Tetragonal Ba2Pr2Co4O11 from first principles

The starting structure is Materials Project mp-1228571.

VASP relaxed the atoms and the lattice in PBE+U, with PBE PAW potentials (O, Co, Ba_sv_GW, Pr_3), a 520 eV cutoff, Gaussian smearing of 0.05 eV, U = 3.32 eV on Co d and 4×4×4 k-points along the computed cell's own vectors. r2SCAN was run once at that geometry, with no U, from the same starting spins. The spins are collinear and spin–orbit coupling is left out, so no moment has an orbital part. An atom's moment is the part within a sphere round it, so the atoms' moments needn't add up to the cell's. In a test, such moments on V to Ni lay typically 0.2 to 0.4 μB from measured ordered moments. In a test, a search of spin orders like the one below ended with antiparallel spins for three in four known antiferromagnets, and with parallel ones for seven in eight ferromagnets.

Computing times, on virtual CPUs of a shared Intel Xeon server
Method | k-points | Work | Runs | Total CPU time
PBE+U (VASP) | 4×4×4 | 1 cell of 19 atoms, relaxed | 12 | 6.2 h
r2SCAN (VASP) | 4×4×4 | 1 cell of 19 atoms, fixed geometry | 1 | 35 min
A total includes any relaxation, mostly from another method's geometry, and further runs for band edges, spin states, other properties or references, whose cells and meshes can differ.

The 4f electrons of Pr are frozen in the core, as in Pr³⁺, so no computed moment includes theirs. By Hund's rules the free ion has 3.2 μB, from spin and orbit together, and a crystal's field can lower that. The PBE+U formation energy is against the pure elements, each relaxed by the same method but with no U on Co. It includes the fitted corrections of Wang et al. (2021) that the Materials Project uses: −0.687 eV for each O and −1.638 eV for each Co. In a test on known compounds, such values lay typically 0.05 eV per atom from measured enthalpies, and over 0.18 in one case of ten. It doesn't show whether the crystal is stable against other compounds.

Net spin moment of the 19-atom cell, without the 4f electrons of Pr: PBE+U gives 12.00 μB, r2SCAN gives 11.48 μB
Formation energy: PBE+U gives −2.337 eV/atom
Volume: PBE+U gives 12.83 Å³ per atom

In PBE+U the state given has parallel spins, and a gap at the computed k-points. Its spins started with sizes of 4 μB on Co. The crystal was first relaxed from a start with parallel spins, and two other patterns of signs were then tried at that geometry. The first state is the one given. The nearest other had antiparallel spins that don't cancel, with a net moment of 3.86 μB for this cell, and lay 33 meV per atom of Co above it. An order that wasn't tried may lie lower. The relaxation kept the symmetry of the atoms and their starting spins. Any distortions of under 0.02 Å were then averaged out. r2SCAN reached another spin state than PBE+U did.

The crystal is tetragonal (I4/mmm). Its 19-atom cell in extended XYZ format, in Å:
19
Lattice="0 -5.633 0 -5.633 0 0 2.8165 -2.8165 -7.6817" pbc="T T T"
O -4.144 -4.144 -1.612
O -1.489 -1.489 -1.612
O -1.328 -6.961 -6.069
O 1.328 -4.305 -6.069
O -4.144 -1.489 -1.612
O -1.489 -4.144 -1.612
O 1.328 -6.961 -6.069
O -1.328 -4.305 -6.069
O -2.817 -2.817 -4.026
O 0 -5.633 -3.656
O 0 0 0
Co -2.817 -2.817 -1.889
Co 0 -5.633 -1.864
Co 0 -5.633 -5.793
Co -2.817 -2.817 -5.818
Ba -2.817 -5.633 -3.841
Ba 0 -2.817 -3.841
Pr -2.817 0 0
Pr 0 -2.817 0

Spin moments in μB, without the 4f electrons of Pr, in the same order of atoms:
PBE+U: 0.06 0.06 0.06 0.06 0.06 0.06 0.06 0.06 0.32 0.32 0.24 2.16 2.97 2.16 2.97 0.00 0.00 0.01 0.01
r2SCAN: 0.08 0.08 0.08 0.08 0.08 0.08 0.08 0.08 0.33 0.33 0.23 2.12 2.74 2.12 2.74 0.00 0.00 0.00 0.00